Relaxed structures: MoW3Se6Te2

In a sheet of MoW3Se6Te2, every Mo atom was replaced by Nb, Sn or Re. Each began in the structure of MoW3Se6Te2, and the atoms and the in-plane lattice relaxed within its symmetry.

A sheet of NbW3Se6Te2, relaxed in PBEsol (VASP):
12
Lattice="-0.0119 6.6724 0 -5.7898 -3.3165 0 0 0 16.5759" pbc="T T F"
Se -4.128 -0.443 6.51
Se -1.189 1.242 6.496
Se -4.132 2.945 6.496
Se -1.216 4.591 6.537
Nb -3.134 1.275 8.165
W -0.276 2.888 8.174
W -3.161 4.557 8.174
W -0.242 6.274 8.184
Se -4.123 -0.435 9.817
Se -1.218 4.588 9.805
Te -1.2 1.251 10.117
Te -4.119 2.939 10.117

A sheet of SnW3Se6Te2, unstable to distortion according to a learned potential, relaxed in PBEsol (VASP):
12
Lattice="0.1591 7.052 0 -6.0336 -3.654 0 0 0 16.5794" pbc="T T F"
Se -4.331 -0.711 6.46
Se -1.033 1.324 6.564
Se -4.211 3.163 6.564
Se -1.139 4.808 6.608
Sn -3.249 1.159 7.976
W -0.145 3.068 8.215
W -3.143 4.802 8.215
W -0.147 6.522 8.189
Se -4.26 -0.587 9.796
Se -1.133 4.818 9.802
Te -1.066 1.277 10.111
Te -4.236 3.11 10.111

A sheet of ReW3Se6Te2, relaxed in PBEsol (VASP):
12
Lattice="0.0406 6.6364 0 -5.7324 -3.344 0 0 0 16.5586" pbc="T T F"
Se -4.069 -0.468 6.357
Se -1.167 4.549 6.495
Se -1.229 1.273 6.596
Se -3.975 2.862 6.596
Re -3.208 1.02 8.163
W -0.095 2.951 8.165
W -3.086 4.681 8.165
W -0.219 6.187 8.151
Se -1.161 4.558 9.822
Se -4.065 -0.462 9.972
Te -1.212 1.26 10.005
Te -3.995 2.87 10.005
